Relaxed structures: HgTe

In HgTe, one Hg atom in 16 was replaced by Ca, Sc or Zr. All runs used one cell of 32 atoms, in which the atoms and the lattice relaxed.

HgTe (F-43m), relaxed in HISS (our DFT code):
{"group": "F-43m", "cell": {"a": 6.485}, "sites": [["Hg", "4a", 0, 0, 0], ["Te", "4d", 0.25, 0.25, 0.75]]}

Ca substituting for Hg in HgTe (F-43m), 1 in 16, relaxed in r2SCAN (our DFT code):
{"group": "I-43m", "cell": {"a": 13.217}, "sites": [["Ca", "2a", 0, 0, 0], ["Hg", "6b", 0, 0, 0.5], ["Hg", "24g", 0, 0.2529, 0.7471], ["Te", "8c", 0.1327, 0.1327, 0.8673], ["Te", "24g", 0.1237, 0.1237, 0.3743]]}

Ca substituting for Hg in HgTe (F-43m), 1 in 16, relaxed in PBEsol (our DFT code):
{"group": "I-43m", "cell": {"a": 13.086}, "sites": [["Ca", "2a", 0, 0, 0], ["Hg", "6b", 0, 0, 0.5], ["Hg", "24g", 0.0003, 0.2528, 0.2528], ["Te", "8c", 0.1329, 0.1329, 0.8671], ["Te", "24g", 0.1238, 0.1238, 0.3745]]}

Ca substituting for Hg in HgTe (F-43m), 1 in 16, relaxed in N12 (VASP):
{"group": "I-43m", "cell": {"a": 13.195}, "sites": [["Ca", "2a", 0, 0, 0], ["Hg", "6b", 0, 0, 0.5], ["Hg", "24g", 0.0002, 0.2525, 0.7475], ["Te", "8c", 0.1319, 0.1319, 0.8681], ["Te", "24g", 0.1239, 0.1239, 0.3744]]}

Ca substituting for Hg in HgTe (F-43m), 1 in 16, relaxed in r2SCAN+D3(BJ)-ATM (our DFT code):
{"group": "I-43m", "cell": {"a": 13.151}, "sites": [["Ca", "2a", 0, 0, 0], ["Hg", "6b", 0, 0, 0.5], ["Hg", "24g", 0.0001, 0.2529, 0.2529], ["Te", "8c", 0.1327, 0.1327, 0.8673], ["Te", "24g", 0.1237, 0.1237, 0.3744]]}

Ca substituting for Hg in HgTe (F-43m), 1 in 16, relaxed in HISS (our DFT code):
{"group": "I-43m", "cell": {"a": 13.043}, "sites": [["Ca", "2a", 0, 0, 0], ["Hg", "6b", 0, 0, 0.5], ["Hg", "24g", 0.0017, 0.2534, 0.7466], ["Te", "8c", 0.1321, 0.1321, 0.8679], ["Te", "24g", 0.1233, 0.1233, 0.3733]]}

Ca substituting for Hg in HgTe (F-43m), 1 in 16, relaxed in HSE06 (our DFT code):
{"group": "I-43m", "cell": {"a": 13.124}, "sites": [["Ca", "2a", 0, 0, 0], ["Hg", "6b", 0, 0, 0.5], ["Hg", "24g", 0.0022, 0.2533, 0.7467], ["Te", "8c", 0.1314, 0.1314, 0.8686], ["Te", "24g", 0.1233, 0.1233, 0.3731]]}

Sc substituting for Hg in HgTe (F-43m), 1 in 16, relaxed in r2SCAN (our DFT code):
{"group": "I-43m", "cell": {"a": 13.182}, "sites": [["Hg", "6b", 0, 0, 0.5], ["Hg", "24g", 0.0026, 0.2515, 0.2515], ["Sc", "2a", 0, 0, 0], ["Te", "8c", 0.1235, 0.1235, 0.8765], ["Te", "24g", 0.1243, 0.3752, 0.6248]]}

Sc substituting for Hg in HgTe (F-43m), 1 in 16, relaxed in PBEsol (our DFT code):
{"group": "I-43m", "cell": {"a": 13.047}, "sites": [["Hg", "6b", 0, 0, 0.5], ["Hg", "24g", 0.0023, 0.2512, 0.2512], ["Sc", "2a", 0, 0, 0], ["Te", "8c", 0.1238, 0.1238, 0.8762], ["Te", "24g", 0.1243, 0.3751, 0.6249]]}

Sc substituting for Hg in HgTe (F-43m), 1 in 16, relaxed in N12 (VASP):
{"group": "I-43m", "cell": {"a": 13.158}, "sites": [["Hg", "6b", 0, 0, 0.5], ["Hg", "24g", 0.0028, 0.2509, 0.2509], ["Sc", "2a", 0, 0, 0], ["Te", "8c", 0.1225, 0.1225, 0.8775], ["Te", "24g", 0.124, 0.375, 0.625]]}

Sc substituting for Hg in HgTe (F-43m), 1 in 16, relaxed in r2SCAN+D3(BJ)-ATM (our DFT code):
{"group": "I-43m", "cell": {"a": 13.116}, "sites": [["Hg", "6b", 0, 0, 0.5], ["Hg", "24g", 0.0023, 0.2515, 0.2515], ["Sc", "2a", 0, 0, 0], ["Te", "8c", 0.1236, 0.1236, 0.8764], ["Te", "24g", 0.1244, 0.3752, 0.6248]]}

Sc substituting for Hg in HgTe (F-43m), 1 in 16, relaxed in HSE06 (VASP):
{"group": "I-43m", "cell": {"a": 13.126}, "sites": [["Hg", "6b", 0, 0, 0.5], ["Hg", "24g", 0.0033, 0.2511, 0.2511], ["Sc", "2a", 0, 0, 0], ["Te", "8c", 0.1232, 0.1232, 0.8768], ["Te", "24g", 0.1241, 0.3751, 0.6249]]}

Zr substituting for Hg in HgTe (F-43m), 1 in 16, spin-polarized, relaxed in r2SCAN (our DFT code):
{"group": "I-43m", "cell": {"a": 13.183}, "sites": [["Hg", "6b", 0, 0, 0.5], ["Hg", "24g", 0.0014, 0.2514, 0.2514], ["Te", "8c", 0.1237, 0.1237, 0.8763], ["Te", "24g", 0.1246, 0.3751, 0.6249], ["Zr", "2a", 0, 0, 0]]}

Zr substituting for Hg in HgTe (F-43m), 1 in 16, spin-polarized, relaxed in PBEsol (our DFT code) (doubtful):
{"group": "I-43m", "cell": {"a": 13.058}, "sites": [["Hg", "6b", 0, 0, 0.5], ["Hg", "24g", 0.0025, 0.2515, 0.2515], ["Te", "8c", 0.123, 0.123, 0.877], ["Te", "24g", 0.1242, 0.3751, 0.6249], ["Zr", "2a", 0, 0, 0]]}

Zr substituting for Hg in HgTe (F-43m), 1 in 16, spin-polarized, relaxed in N12 (VASP) (doubtful):
{"group": "I-43m", "cell": {"a": 13.179}, "sites": [["Hg", "6b", 0, 0, 0.5], ["Hg", "24g", 0.0034, 0.2514, 0.2514], ["Te", "8c", 0.1214, 0.1214, 0.8786], ["Te", "24g", 0.1238, 0.3749, 0.6251], ["Zr", "2a", 0, 0, 0]]}

Zr substituting for Hg in HgTe (F-43m), 1 in 16, spin-polarized, relaxed in r2SCAN+D3(BJ)-ATM (our DFT code):
{"group": "I-43m", "cell": {"a": 13.111}, "sites": [["Hg", "6b", 0, 0, 0.5], ["Hg", "24g", 0.0004, 0.2513, 0.2513], ["Te", "8c", 0.1245, 0.1245, 0.8755], ["Te", "24g", 0.1248, 0.1248, 0.3751], ["Zr", "2a", 0, 0, 0]]}
